Relaxed structures: Y2IrNi3As4

One point defect at a time was put into Y2IrNi3As4: As-on-Ni antisite (4-fold site); Ir-on-Ni antisite (4-fold site); Ir interstitial. The perfect cell has 30 atoms. Its lattice was held, and the atoms relaxed.

A neutral As-on-Ni antisite (4-fold site) in Y2IrNi3As4 (P-4m2), 30-atom cell, relaxed in r2SCAN:
30
Lattice="4.1736 4.1736 0 -4.1736 8.3471 0 0 0 9.3978" pbc="T T T"
Ir 1.817 2.044 0.018
Ni -0.057 4.299 0.028
As -2.02 4.11 1.34
As -1.687 8.312 1.253
As 1.823 4.125 1.383
Y 0.026 10.544 2.209
Y 0.02 6.257 2.426
Y -0.042 2.011 2.46
Ni 2.094 4.16 3.633
Ni -2.086 8.336 3.551
Ni 2.065 8.341 3.613
As -0.013 4.19 4.684
As -2.12 6.265 4.688
As 2.068 6.256 4.711
As -4.152 8.305 4.702
As -0.027 8.35 4.695
As -2.065 10.407 4.683
Ni 0.009 2.082 5.723
Ni -0.011 6.254 5.792
Ni -0.033 10.418 5.86
Y 2.013 8.406 6.946
Y 2.202 4.179 7.034
Y -2.154 8.272 7.082
As -0.058 2.535 7.918
As 0.023 6.25 8.079
As -0.101 10.159 8.189
As -0.026 0.329 9.385
Ir -2.108 6.17 9.382
Ir 2.183 6.151 9.383
Ni 0.304 8.146 9.368

A neutral As-on-Ni antisite (4-fold site) in Y2IrNi3As4 (P-4m2), 30-atom cell, relaxed in PBEsol:
30
Lattice="4.1303 4.1303 0 -4.1303 8.2606 0 0 0 9.4047" pbc="T T T"
Ir 1.82 2.055 0.012
Ni -0.064 4.233 0.023
As -2.012 4.083 1.338
As -1.684 8.254 1.27
As 1.814 4.097 1.383
Y 0.034 10.424 2.264
Y -0.04 1.991 2.448
Y 0.014 6.193 2.425
Ni -2.065 8.258 3.541
Ni 2.075 4.12 3.616
Ni 2.043 8.26 3.595
As -0.011 4.141 4.686
As -2.094 6.201 4.694
As 2.045 6.195 4.709
As -4.111 8.223 4.703
As -0.025 8.265 4.702
As -2.043 10.306 4.69
Ni 0.007 2.057 5.743
Ni -0.011 6.186 5.812
Ni -0.026 10.314 5.88
Y 2.167 4.141 7.027
Y 1.999 8.313 6.958
Y -2.13 8.193 7.06
As -0.055 2.47 7.929
As 0.023 6.168 8.079
As -0.103 10.048 8.183
As 0.002 0.247 9.392
Ir -2.082 6.146 9.395
Ir 2.155 6.103 9.39
Ni 0.265 8.056 9.382

A neutral Ir-on-Ni antisite (4-fold site) in Y2IrNi3As4 (P-4m2), 30-atom cell, relaxed in r2SCAN:
{"group": "C222", "cell": {"a": 5.902, "b": 17.707, "c": 9.398}, "sites": [["As", "2c", 0, 0.5, 0.5], ["As", "2d", 0, 0, 0.5], ["As", "4h", 0, 0.1666, 0.5], ["As", "4h", 0, 0.333, 0.5], ["As", "4k", 0.25, 0.25, 0.1405], ["As", "8l", 0.2351, 0.4124, 0.8589], ["Ir", "2a", 0, 0, 0], ["Ir", "2b", 0, 0.5, 0], ["Ir", "4g", 0, 0.1634, 0], ["Ni", "4g", 0, 0.323, 0], ["Ni", "4k", 0.25, 0.25, 0.3839], ["Ni", "8l", 0.2478, 0.4161, 0.6161], ["Y", "4k", 0.25, 0.25, 0.7439], ["Y", "8l", 0.2438, 0.0826, 0.2536]]}

A neutral Ir-on-Ni antisite (4-fold site) in Y2IrNi3As4 (P-4m2), 30-atom cell, relaxed in PBEsol:
{"group": "C222", "cell": {"a": 5.841, "b": 17.523, "c": 9.405}, "sites": [["As", "2c", 0, 0.5, 0.5], ["As", "2d", 0, 0, 0.5], ["As", "4h", 0, 0.1666, 0.5], ["As", "4h", 0, 0.333, 0.5], ["As", "4k", 0.25, 0.25, 0.1408], ["As", "8l", 0.236, 0.4126, 0.8583], ["Ir", "2a", 0, 0, 0], ["Ir", "2b", 0, 0.5, 0], ["Ir", "4g", 0, 0.1641, 0], ["Ni", "4g", 0, 0.3247, 0], ["Ni", "4k", 0.25, 0.25, 0.382], ["Ni", "8l", 0.2482, 0.4162, 0.6176], ["Y", "4k", 0.25, 0.25, 0.7446], ["Y", "8l", 0.2445, 0.0828, 0.2537]]}
